Relaxed structures: K2UF6

One point defect at a time was put into K2UF6: F vacancy (5-fold site); H interstitial; Li interstitial. The perfect cell has 27 atoms. In each cell the atoms and the lattice relaxed.

A neutral F vacancy (5-fold site) in K2UF6 (P-62m), 27-atom cell, spin-polarized, relaxed in PBEsol:
26
Lattice="6.5165 0 3.6517 -3.2645 5.7786 3.6627 -3.2645 -5.7786 3.6627" pbc="T T T"
F -0.814 -1.293 1.816
F 1.482 0 1.837
F -0.814 1.293 1.816
F 4.232 0 3.531
F -2.224 -3.785 3.625
U 6.463 0 3.627
F -2.224 3.785 3.625
F 0.944 -2.025 3.715
U -0.087 0 3.675
F 0.944 2.025 3.715
F -2.312 0 3.753
K 3.252 -2.02 5.423
F 1.622 0 5.392
K 3.252 2.02 5.423
K -3.253 -2.069 5.466
K -3.253 2.069 5.466
K -0.084 -3.761 5.59
F -4.847 0 5.59
K -0.084 3.761 5.59
F -0.801 -1.264 5.739
F -0.801 1.264 5.739
F 1.357 -2.037 7.3
U 0.374 0 7.323
F 1.357 2.037 7.3
F -0.793 -1.267 8.91
F -0.793 1.267 8.91

A neutral H interstitial in K2UF6 (P-62m), 27-atom cell, spin-polarized, relaxed in PBEsol:
28
Lattice="6.5894 -0.0455 3.731 -3.2539 5.7739 3.591 -3.265 -5.8848 3.7507" pbc="T T T"
F 1.58 -0.038 1.782
F -0.669 -1.334 1.856
F -0.664 1.314 1.897
F -2.196 3.847 3.388
F -2.101 -3.847 3.742
F 4.434 -0.237 3.662
F -2.196 -0.134 3.699
U 0.089 -0.08 3.699
U -3.216 -5.833 3.768
F 1.228 -2.007 3.766
F 1.366 1.762 3.778
F -0.776 1.458 5.393
K 0.117 3.897 5.407
K -3.247 -1.945 5.52
K -3.342 1.923 5.475
K -0.094 -3.866 5.599
K 3.358 -1.962 5.63
F 2.459 -4.476 5.706
F -0.731 -1.275 5.686
K 3.359 1.631 5.718
F 1.515 -0.092 5.765
F -2.383 0.205 7.335
U -0.146 0.35 7.302
F 1.101 2.208 7.325
F 1.208 -2.562 7.647
H 0.426 -2.128 8.169
F -0.594 -1.555 8.722
F 1.463 -0.032 9.009
